Relaxed structures: Sn4Se3S

In Sn4Se3S, every Sn atom was replaced by Mg, Zn or Cd. Each began in the structure of Sn4Se3S, and the atoms and the lattice relaxed within its symmetry.

Zn4Se3S (Pm-3m), unstable to distortion according to a learned potential, relaxed in PBE (GPAW):
{"group": "Pm-3m", "cell": {"a": 5.301}, "sites": [["S", "1a", 0, 0, 0], ["Se", "3c", 0, 0.5, 0.5], ["Zn", "1b", 0.5, 0.5, 0.5], ["Zn", "3d", 0, 0, 0.5]]}

Cd4Se3S (Pm-3m), relaxed in PBE (GPAW):
{"group": "Pm-3m", "cell": {"a": 5.671}, "sites": [["Cd", "1b", 0.5, 0.5, 0.5], ["Cd", "3d", 0, 0, 0.5], ["S", "1a", 0, 0, 0], ["Se", "3c", 0, 0.5, 0.5]]}

Cd4Se3S (Pm-3m), held on the lattice of Sn4Se3S, relaxed in PBE (GPAW):
{"group": "Pm-3m", "cell": {"a": 5.995}, "sites": [["Cd", "1b", 0.5, 0.5, 0.5], ["Cd", "3d", 0, 0, 0.5], ["S", "1a", 0, 0, 0], ["Se", "3c", 0, 0.5, 0.5]]}
